Relaxed structures: MnReS4

Sheets with different numbers of (100) layers were taken from layered MnReS4, stacked as in the bulk. Indices refer to the conventional cell of the ordered crystal (P-1). Each sheet stands free in vacuum, and its atoms and in-plane lattice relaxed.

A sheet of MnReS4 (P-1), 1 layer, relaxed in PBE+D3(BJ) (GPAW):
12
Lattice="6.3301 0.0005 0 -3.019 5.4302 0 0 0 16.3016" pbc="T T F"
S 1.622 1.024 6.488
S -0.041 3.425 6.589
S 3.218 3.638 6.819
S 4.667 0.855 7.034
Mn 0.253 1.702 8.13
Re -1.323 4.796 8.086
Mn 2.849 1.83 8.172
Re 1.406 4.167 8.215
S 4.766 2.678 9.268
S 3.196 5.325 9.483
S 3.144 0.107 9.713
S 1.481 2.508 9.814

A sheet of MnReS4 (P-1), 2 layers, relaxed in PBE+D3(BJ) (GPAW) (doubtful):
24
Lattice="6.3301 0.0003 0 -3.0192 5.4306 0 0 0 22.1752" pbc="T T F"
S 1.627 1.026 6.468
S -0.042 3.426 6.569
S 3.222 3.639 6.795
S 4.67 0.858 7.01
Mn 0.255 1.704 8.108
Re -1.319 4.798 8.068
Mn 2.853 1.834 8.151
Re 1.409 4.167 8.189
S 4.769 2.681 9.251
S 3.195 5.324 9.451
S 3.16 0.112 9.684
S 1.484 2.514 9.789
S -1.608 4.55 12.386
S -0.266 1.521 12.491
S 3.01 1.74 12.725
S 1.437 4.383 12.925
Re -1.534 2.897 13.986
Mn 3.352 5.23 14.024
Re 1.194 2.266 14.107
Mn -0.38 5.361 14.067
S 4.554 0.776 15.165
S 2.983 3.425 15.38
S -0.082 3.639 15.607
S 1.268 0.608 15.707
